Crystal record: Cd2CoGe2O7 (P-421m)

The starting structure is that of Ca2CoSi2O7 (P-421m), with Si replaced by Ge, and Ca replaced by Cd.

VASP relaxed the atoms and the lattice in PBE+U, with PBE PAW potentials (O, Co, Ge_d, Cd), a 520 eV cutoff, Gaussian smearing of 0.05 eV, U = 3.32 eV on Co d and 3×3×5 k-points along the computed cell's own vectors. r2SCAN was run once at that geometry, with no U, from the same starting spins. The spins are collinear and spin–orbit coupling is left out, so no moment has an orbital part. An atom's moment is the part within a sphere round it, so the atoms' moments needn't add up to the cell's. In a test, such moments on V to Ni lay typically 0.2 to 0.4 μB from measured ordered moments. In a test, a search of spin orders like the one below ended with antiparallel spins for three in four known antiferromagnets, and with parallel ones for seven in eight ferromagnets.

Computing times, on virtual CPUs of a shared server
Method | k-points | Work | Runs | Total CPU time
PBE+U (VASP) | 3×3×5 | 1 cell of 24 atoms, relaxed | 4 | 61 min
r2SCAN (VASP) | 3×3×5 | 1 cell of 24 atoms, fixed geometry | 1 | 46 min
A total includes any relaxation, mostly from another method's geometry, and further runs for band edges, spin states, other properties or references, whose cells and meshes can differ.

A machine-learned potential finds that the relaxed structure, once disturbed, distorts and gains about 30 meV per atom or more. The PBE+U formation energy is against the pure elements, each relaxed by the same method but with no U on Co. It includes the fitted corrections of Wang et al. (2021) that the Materials Project uses: −0.687 eV for each O and −1.638 eV for each Co. In a test on known compounds, such values lay typically 0.05 eV per atom from measured enthalpies, and over 0.18 in one case of ten. It doesn't show whether the crystal is stable against other compounds.

The crystal is tetragonal (P-421m). Its 24-atom cell in fractional coordinates:
a, b, c = 8.197, 8.197, 5.169 Å; α, β, γ = 90°, 90°, 90°
O 0 0.5 0.7589
O 0.5 0 0.2411
O 0.1261 0.3739 0.258
O 0.3739 0.8739 0.742
O 0.8739 0.6261 0.258
O 0.6261 0.1261 0.742
O 0.0973 0.1673 0.7759
O 0.1673 0.9027 0.2241
O 0.9027 0.8327 0.7759
O 0.8327 0.0973 0.2241
O 0.5973 0.3327 0.2241
O 0.6673 0.5973 0.7759
O 0.4027 0.6673 0.2241
O 0.3327 0.4027 0.7759
Co 0 0 0
Co 0.5 0.5 0
Ge 0.1431 0.3569 0.922
Ge 0.3569 0.8569 0.078
Ge 0.8569 0.6431 0.922
Ge 0.6431 0.1431 0.078
Cd 0.3545 0.1455 0.577
Cd 0.1455 0.6455 0.423
Cd 0.6455 0.8545 0.577
Cd 0.8545 0.3545 0.423

Spin moments in μB, in the same order of atoms:
PBE+U: 0.00 0.00 0.00 0.00 0.00 0.00 0.03 0.03 0.03 0.03 −0.03 −0.03 −0.03 −0.03 2.69 −2.69 0.00 0.00 0.00 0.00 0.00 0.00 0.00 0.00
r2SCAN: 0.00 0.00 0.00 0.00 0.00 0.00 0.05 0.05 0.05 0.05 −0.05 −0.05 −0.05 −0.05 2.66 −2.66 0.00 0.00 0.00 0.00 0.00 0.00 0.00 0.00

Property | Method and value
Net spin moment of the 24-atom cell | PBE+U gives 0.00 μB, r2SCAN gives 0.00 μB
Formation energy | PBE+U gives −1.706 eV/atom
Volume | PBE+U gives 14.47 Å³ per atom

In PBE+U the state given has antiparallel spins that cancel, and a gap at the computed k-points. Its spins started with sizes of 4 μB on Co. The crystal was first relaxed from a start with parallel spins, and one other pattern of signs was then tried at that geometry. That lay 5 meV per atom of Co below the first state, so it was relaxed in its turn and is the one given. The first had parallel spins, with a net moment of 6.00 μB for this cell. So small a difference leaves the true order open. The relaxation kept the symmetry of the atoms and their starting spins. Any distortions of under 0.02 Å were then averaged out.